Relaxed structures: MnFeNi2

Biaxial strain was applied to MnFeNi2 in the (010) plane. Positive strain is tensile. Indices refer to the conventional cell of the ordered crystal (Pmmm). On the tetragonal axes of the simpler crystal in which Mn and Fe aren't told apart, (010) is of the type {001}. The atoms and the rest of the lattice relaxed, so that the only stress is the imposed one.

MnFeNi2 (Pmmm), -1.5% biaxial strain in the (010) plane, spin-polarized, relaxed in PBEsol (VASP):
{"group": "Pmmm", "cell": {"a": 2.44, "b": 3.587, "c": 4.875}, "sites": [["Fe", "1f", 0.5, 0.5, 0], ["Mn", "1h", 0.5, 0.5, 0.5], ["Ni", "2q", 0, 0, 0.2471]]}

MnFeNi2 (Pmmm), -0.75% biaxial strain in the (010) plane, spin-polarized, relaxed in PBEsol (VASP):
{"group": "Pmmm", "cell": {"a": 2.458, "b": 3.56, "c": 4.912}, "sites": [["Fe", "1f", 0.5, 0.5, 0], ["Mn", "1h", 0.5, 0.5, 0.5], ["Ni", "2q", 0, 0, 0.2469]]}

MnFeNi2 (Pmmm), +0.75% biaxial strain in the (010) plane, spin-polarized, relaxed in PBEsol (VASP):
{"group": "Pmmm", "cell": {"a": 2.495, "b": 3.508, "c": 4.986}, "sites": [["Fe", "1f", 0.5, 0.5, 0], ["Mn", "1h", 0.5, 0.5, 0.5], ["Ni", "2q", 0, 0, 0.2464]]}

MnFeNi2 (Pmmm), +1.5% biaxial strain in the (010) plane, spin-polarized, relaxed in PBEsol (VASP):
{"group": "Pmmm", "cell": {"a": 2.514, "b": 3.482, "c": 5.023}, "sites": [["Fe", "1f", 0.5, 0.5, 0], ["Mn", "1h", 0.5, 0.5, 0.5], ["Ni", "2q", 0, 0, 0.2461]]}

MnFeNi2 (Pmmm), +1.5% biaxial strain in the (010) plane, other dimensions held, spin-polarized, relaxed in PBEsol (VASP):
{"group": "Pmmm", "cell": {"a": 2.514, "b": 3.534, "c": 5.023}, "sites": [["Fe", "1f", 0.5, 0.5, 0], ["Mn", "1h", 0.5, 0.5, 0.5], ["Ni", "2q", 0, 0, 0.2461]]}
